Relaxed structures: Sc3Ga2AlN6

One point defect at a time was put into Sc3Ga2AlN6: Sc vacancy (site 1 of 3); Ga vacancy (site 1 of 2); Ga vacancy (site 2 of 2). The perfect cell has 36 atoms. Its lattice was held, and the atoms relaxed.

Sc3Ga2AlN6 (Cm), relaxed in r2SCAN:
{"group": "Cm", "cell": {"a": 11.432, "b": 3.372, "c": 7.733, "beta": 97.1}, "sites": [["Al", "2a", 0.0517, 0.5, 0.1065], ["Ga", "2a", 0.2784, 0, 0.0531], ["Ga", "2a", 0.441, 0.5, 0.3852], ["N", "2a", 0.0014, 0.5, 0.8691], ["N", "2a", 0.0766, 0, 0.5657], ["N", "2a", 0.1312, 0, 0.1673], ["N", "2a", 0.2752, 0.5, 0.9245], ["N", "2a", 0.3034, 0.5, 0.5287], ["N", "2a", 0.4172, 0, 0.2451], ["Sc", "2a", 0.1361, 0.5, 0.7145], ["Sc", "2a", 0.2228, 0, 0.4174], ["Sc", "2a", 0.4149, 0.5, 0.7728]]}

A neutral Sc vacancy (site 1 of 3) in Sc3Ga2AlN6 (Cm), 36-atom cell, spin-polarized, relaxed in r2SCAN:
35
Lattice="-5.7034 -5.0573 -0.3779 5.7034 -5.0573 0.3779 -1.4608 0 7.5936" pbc="T T T"
Ga -2.569 -5.057 0.221
Ga 3.127 -6.788 0.667
Ga 3.127 -3.327 0.667
Al 0.475 -8.421 0.829
Al 0.475 -1.694 0.829
Al 0.457 -5.057 0.919
N -4.42 -5.057 0.967
N 1.296 -6.738 1.389
N 1.296 -3.377 1.389
N -1.225 -8.418 1.761
N -1.312 -5.057 1.804
N -1.225 -1.697 1.761
Ga -1.329 -6.768 2.837
Ga -1.329 -3.347 2.837
Sc -3.817 -5.057 2.954
Ga 4.512 -5.057 3.207
Sc 1.789 -6.659 3.434
Sc 1.789 -3.456 3.434
N -3.096 -6.787 3.84
N -3.096 -3.327 3.84
N -5.644 -5.057 3.997
N 2.82 -5.057 4.139
N -0.116 -6.806 4.334
N -0.116 -3.308 4.334
Sc 0.552 -8.407 5.549
Sc 0.552 -1.707 5.549
Sc -2.002 -6.758 5.718
Sc -2.002 -3.356 5.718
Sc 3.639 -5.057 6.077
N -1.233 -8.443 6.584
N -1.233 -1.671 6.584
N -1.419 -5.057 6.714
N -3.859 -6.74 6.844
N -3.859 -3.375 6.844
N 1.954 -5.057 7.417

A neutral Sc vacancy (site 1 of 3) in Sc3Ga2AlN6 (Cm), 36-atom cell, spin-polarized, relaxed in PBE:
35
Lattice="-5.8684 -5.0631 -0.2687 5.8684 -5.0631 0.2687 -1.6521 0 7.6477" pbc="T T T"
Ga -2.639 -5.063 0.281
Ga 3.198 -6.791 0.623
Ga 3.198 -3.335 0.623
Al 0.482 -8.437 0.832
Al 0.482 -1.689 0.832
Al 0.471 -5.063 0.894
N -4.517 -5.063 1.048
N 1.346 -6.75 1.372
N 1.346 -3.376 1.372
N -1.233 -8.434 1.776
N -1.302 -5.063 1.801
N -1.233 -1.692 1.776
Ga -1.416 -6.765 2.868
Ga -1.416 -3.361 2.868
Sc -4.043 -5.063 3.078
Ga 4.561 -5.063 3.147
Sc 1.732 -6.679 3.447
Sc 1.732 -3.447 3.447
N -3.208 -6.794 3.855
N -3.208 -3.332 3.855
N -5.863 -5.063 4.123
N 2.836 -5.063 4.076
N -0.181 -6.819 4.37
N -0.181 -3.307 4.37
Sc 0.37 -8.421 5.596
Sc 0.37 -1.705 5.596
Sc -2.229 -6.768 5.775
Sc -2.229 -3.358 5.775
Sc 3.551 -5.063 6.068
N -1.415 -8.457 6.621
N -1.415 -1.669 6.621
N -1.614 -5.063 6.734
N -4.101 -6.757 6.915
N -4.101 -3.369 6.915
N 1.871 -5.063 7.4

A neutral Ga vacancy (site 1 of 2) in Sc3Ga2AlN6 (Cm), 36-atom cell, spin-polarized, relaxed in r2SCAN:
35
Lattice="-5.7034 -5.0573 -0.3779 5.7034 -5.0573 0.3779 -1.4608 0 7.5936" pbc="T T T"
Ga -2.698 -5.123 0.282
Ga 3.005 -3.306 0.66
Al 0.332 -8.47 0.844
Al 0.332 -5.016 0.844
Al 0.265 -1.686 0.892
N -4.533 -5.063 1.029
N 0.956 -6.743 1.417
N 1.171 -3.366 1.407
N -1.382 -8.443 1.823
N -1.382 -5.043 1.823
N -1.333 -1.686 1.954
Ga -1.221 -6.743 2.879
Ga -1.203 -3.374 2.915
Sc -3.745 -5.063 2.972
Sc 2.201 -6.743 3.146
Ga 4.501 -5.055 3.293
Sc 1.959 -3.366 3.35
N -3.014 -6.743 3.913
N -3.014 -3.367 3.883
N -5.641 -5.054 4.012
N 0.12 -6.743 4.23
N 2.689 -5.062 4.26
N 0.062 -3.375 4.39
Sc 0.575 -8.389 5.429
Sc 0.575 -5.097 5.429
Sc 0.554 -1.686 5.563
Sc -2.076 -6.743 5.843
Sc -2.01 -3.377 5.784
Sc 3.693 -5.052 6.162
N -1.168 -8.415 6.59
N -1.168 -5.071 6.59
N -1.242 -1.686 6.623
N -3.861 -3.675 6.708
N -3.888 -6.743 6.891
N 1.843 -4.754 7.086

A neutral Ga vacancy (site 1 of 2) in Sc3Ga2AlN6 (Cm), 36-atom cell, spin-polarized, relaxed in PBE:
35
Lattice="-5.8684 -5.0631 -0.2687 5.8684 -5.0631 0.2687 -1.6521 0 7.6477" pbc="T T T"
Ga -2.706 -5.09 0.357
Ga 3.162 -3.349 0.626
Al 0.423 -8.466 0.822
Al 0.423 -5.036 0.822
Al 0.474 -1.688 0.84
N -4.561 -5.061 1.097
N 1.078 -6.751 1.374
N 1.307 -3.377 1.366
N -1.3 -8.446 1.806
N -1.3 -5.055 1.806
N -1.073 -1.688 1.992
Ga -1.288 -6.751 2.9
Ga -1.313 -3.407 2.935
Sc -3.989 -5.068 3.115
Ga 4.555 -5.031 3.204
Sc 1.934 -6.751 3.29
Sc 1.88 -3.37 3.384
N -3.081 -6.751 3.897
N -3.087 -3.371 3.862
N -5.853 -5.062 4.119
N 2.781 -5.068 4.131
N 0.074 -6.751 4.309
N 0.016 -3.377 4.388
Sc 0.299 -8.425 5.55
Sc 0.299 -5.077 5.55
Sc 0.307 -1.688 5.608
Sc -2.395 -6.751 5.91
Sc -2.368 -3.371 5.873
Sc 3.501 -5.068 6.142
N -1.454 -8.44 6.613
N -1.454 -5.061 6.613
N -1.456 -1.688 6.643
N -4.189 -3.644 6.785
N -4.203 -6.751 6.962
N 1.679 -4.794 7.054

A neutral Ga vacancy (site 2 of 2) in Sc3Ga2AlN6 (Cm), 36-atom cell, spin-polarized, relaxed in r2SCAN:
35
Lattice="-5.7034 -5.0573 -0.3779 5.7034 -5.0573 0.3779 -1.4608 0 7.5936" pbc="T T T"
Ga -2.618 -5.057 0.297
Ga 3.079 -6.754 0.593
Ga 3.079 -3.36 0.593
Al 0.447 -8.433 0.821
Al 0.447 -1.681 0.821
Al 0.435 -5.057 0.855
N -4.481 -5.057 1.001
N 1.27 -6.734 1.347
N 1.27 -3.381 1.347
N -1.304 -8.161 1.643
N -1.304 -1.954 1.643
N -1.285 -5.057 1.799
Ga -1.278 -6.675 2.924
Ga -1.278 -3.44 2.924
Sc -3.954 -5.057 3.035
Sc 1.952 -6.731 3.331
Sc 1.952 -3.383 3.331
N -3.045 -6.733 3.887
N -3.045 -3.382 3.887
N 0.022 -6.753 4.335
N -5.591 -5.057 4.262
N 2.442 -5.057 4.339
N 0.022 -3.361 4.335
Sc 0.566 -5.057 5.436
Sc 0.561 -8.388 5.581
Sc 0.561 -1.727 5.581
Sc -2.065 -6.734 5.805
Sc -2.065 -3.381 5.805
Sc 3.812 -5.057 5.919
N -1.276 -8.442 6.583
N -1.194 -5.057 6.609
N -1.276 -1.673 6.583
N -3.877 -6.724 6.903
N -3.877 -3.391 6.903
N 1.773 -5.057 7.252

A neutral Ga vacancy (site 2 of 2) in Sc3Ga2AlN6 (Cm), 36-atom cell, spin-polarized, relaxed in PBE (doubtful):
35
Lattice="-5.8684 -5.0631 -0.2687 5.8684 -5.0631 0.2687 -1.6521 0 7.6477" pbc="T T T"
Ga -2.684 -5.063 0.357
Ga 3.194 -6.739 0.558
Ga 3.194 -3.387 0.558
Al 0.491 -8.42 0.819
Al 0.481 -5.063 0.829
Al 0.491 -1.706 0.819
N -4.574 -5.063 1.079
N 1.36 -6.731 1.328
N 1.36 -3.395 1.328
N -1.261 -8.158 1.627
N -1.261 -1.968 1.627
N -1.259 -5.063 1.779
Ga -1.366 -6.688 2.927
Ga -1.366 -3.438 2.927
Sc -4.191 -5.063 3.158
Sc 1.869 -6.75 3.365
Sc 1.869 -3.376 3.365
N -3.146 -6.723 3.881
N -3.146 -3.403 3.881
N -0.025 -6.766 4.342
N -0.025 -3.36 4.342
N -5.859 -5.063 4.38
N 2.39 -5.063 4.373
Sc 0.414 -5.063 5.496
Sc 0.343 -8.398 5.626
Sc 0.343 -1.728 5.626
Sc -2.333 -6.732 5.862
Sc -2.333 -3.395 5.862
Sc 3.65 -5.063 6.03
N -1.451 -8.413 6.623
N -1.396 -5.063 6.617
N -1.451 -1.713 6.623
N -4.142 -6.735 6.969
N -4.142 -3.391 6.969
N 1.715 -5.063 7.201
